Relaxed structures: Ta6Nb6PdPt3

In Ta6Nb6PdPt3, every Nb atom was replaced by V or Zr. Each began in the structure of Ta6Nb6PdPt3, and the atoms and the lattice relaxed within its symmetry.

Ta6V6PdPt3 (R3), relaxed in PBEsol (VASP):
{"group": "R3", "cell": {"a": 6.993, "c": 17.269}, "sites": [["Pd", "3a", 0, 0, 0.1254], ["Pt", "3a", 0, 0, 0.3751], ["Pt", "3a", 0, 0, 0.6245], ["Pt", "3a", 0, 0, 0.8749], ["Ta", "9b", 0.0786, 0.4119, 0.1666], ["Ta", "9b", 0.0788, 0.4118, 0.6664], ["V", "9b", 0.0007, 0.756, 0.2508], ["V", "9b", 0.0926, 0.6681, 0.4162]]}

Ta6Zr6PdPt3 (R3), relaxed in PBEsol (VASP):
{"group": "R3", "cell": {"a": 7.433, "c": 18.201}, "sites": [["Pd", "3a", 0, 0, 0.8758], ["Pt", "3a", 0, 0, 0.1246], ["Pt", "3a", 0, 0, 0.375], ["Pt", "3a", 0, 0, 0.6247], ["Ta", "9b", 0.0002, 0.2469, 0.0005], ["Ta", "9b", 0.0907, 0.4217, 0.1662], ["Zr", "9b", 0.0811, 0.6673, 0.4165], ["Zr", "9b", 0.0815, 0.6673, 0.9167]]}

Ta6Zr6PdPt3 (R3), held on the lattice of Ta6Nb6PdPt3, relaxed in r2SCAN (VASP):
{"group": "R3", "cell": {"a": 7.307, "c": 17.936}, "sites": [["Pd", "3a", 0, 0, 0.1247], ["Pt", "3a", 0, 0, 0.375], ["Pt", "3a", 0, 0, 0.6252], ["Pt", "3a", 0, 0, 0.875], ["Ta", "9b", 0.0001, 0.2469, 0.9997], ["Ta", "9b", 0.002, 0.2458, 0.5003], ["Zr", "9b", 0.0005, 0.7483, 0.2501], ["Zr", "9b", 0.0008, 0.7484, 0.75]]}

Ta6Zr6PdPt3 (R3), held on the lattice of Ta6Nb6PdPt3, relaxed in PBEsol (VASP):
{"group": "R3", "cell": {"a": 7.257, "c": 17.788}, "sites": [["Pd", "3a", 0, 0, 0.8754], ["Pt", "3a", 0, 0, 0.1249], ["Pt", "3a", 0, 0, 0.3748], ["Pt", "3a", 0, 0, 0.625], ["Ta", "9b", 0.0863, 0.4195, 0.667], ["Ta", "9b", 0.0892, 0.4206, 0.1664], ["Zr", "9b", 0.0818, 0.6672, 0.4166], ["Zr", "9b", 0.0819, 0.6675, 0.9167]]}
